Relaxed structures: In3Al2AsSb4

In In3Al2AsSb4, one In atom in 9 (site 2 of 3) was replaced by Si, Cd or Pb. All runs used one cell of 30 atoms, in which the atoms and the lattice relaxed.

Si substituting for In (site 2 of 3) in In3Al2AsSb4 (Cm), 1 in 9, relaxed in PBE (VASP):
30
Lattice="7.4537 -6.7449 -0.0142 7.4537 6.7449 -0.0142 -5.4391 0 9.566" pbc="T T T"
Sb 10.101 -2.257 0.517
Sb 2.571 0 0.538
Sb 10.101 2.257 0.517
In 3.352 -2.218 2.108
In 10.724 0 2.1
In 3.352 2.218 2.108
Sb 13.597 0 2.245
Sb 6.247 -2.119 2.354
Sb 6.247 2.119 2.354
In 6.948 -4.494 3.811
Si 6.945 0 3.792
In 6.948 4.494 3.811
As 2.098 -2.24 4.49
As 9.33 0 4.458
As 2.098 2.24 4.49
Al 2.559 -4.477 5.65
Al 2.687 0 5.591
Al 2.559 4.477 5.65
Sb 5.397 0 5.963
Sb 5.23 -4.54 6.085
Sb 5.23 4.54 6.085
In 6.045 -2.277 7.58
In 6.045 2.277 7.58
In -1.38 0 7.669
Sb 1.484 0 8.033
Sb 1.403 -4.46 8.101
Sb 1.403 4.46 8.101
Al 9.424 0 9.44
Al 2.053 -2.209 9.496
Al 2.053 2.209 9.496

Cd substituting for In (site 2 of 3) in In3Al2AsSb4 (Cm), 1 in 9, relaxed in PBE (VASP):
30
Lattice="7.4784 -6.6594 0.0261 7.4784 6.6594 0.0261 -5.4055 0 9.6427" pbc="T T T"
Sb 10.042 -2.21 0.596
Sb 2.582 0 0.567
Sb 10.042 2.21 0.596
In 3.364 -2.231 2.153
In 10.827 0 2.208
In 3.364 2.231 2.153
Sb 6.204 -2.167 2.298
Sb -1.266 0 2.274
Sb 6.204 2.167 2.298
In 7.005 -4.403 3.867
Cd 7.065 0 3.916
In 7.005 4.403 3.867
As 2.132 -2.227 4.553
As 9.635 0 4.595
As 2.132 2.227 4.553
Al 2.707 -4.459 5.717
Al 2.687 0 5.737
Al 2.707 4.459 5.717
Sb 5.361 -4.417 6.207
Sb 5.341 0 6.152
Sb 5.361 4.417 6.207
In -1.384 0 7.748
In 6.083 -2.175 7.784
In 6.083 2.175 7.784
Sb 1.45 -4.449 8.126
Sb 1.444 0 8.144
Sb 1.45 4.449 8.126
Al 2.027 -2.234 9.563
Al 9.535 0 9.585
Al 2.027 2.234 9.563

Pb substituting for In (site 2 of 3) in In3Al2AsSb4 (Cm), 1 in 9, relaxed in PBE (VASP):
30
Lattice="7.5245 -6.7824 -0.0092 7.5245 6.7824 -0.0092 -5.4843 0 9.6452" pbc="T T T"
Sb 2.61 0 0.548
Sb 10.122 -2.253 0.553
Sb 10.122 2.253 0.553
In 3.322 -2.261 2.114
In 10.905 0 2.105
In 3.322 2.261 2.114
Sb 6.202 -2.35 2.218
Sb 6.202 2.35 2.218
Sb -1.273 0 2.274
In 7.036 -4.542 3.838
Pb 7.004 0 3.828
In 7.036 4.542 3.838
As 2.127 -2.257 4.535
As 9.751 0 4.549
As 2.127 2.257 4.535
Al 2.692 -4.504 5.707
Al 2.643 0 5.698
Al 2.692 4.504 5.707
Sb 5.356 -4.52 6.161
Sb 5.356 4.52 6.161
Sb 5.287 0 6.268
In 6.111 -2.29 7.743
In -1.432 0 7.722
In 6.111 2.29 7.743
Sb 1.44 -4.528 8.12
Sb 1.415 0 8.12
Sb 1.44 4.528 8.12
Al 2.034 -2.262 9.509
Al 9.563 0 9.526
Al 2.034 2.262 9.509
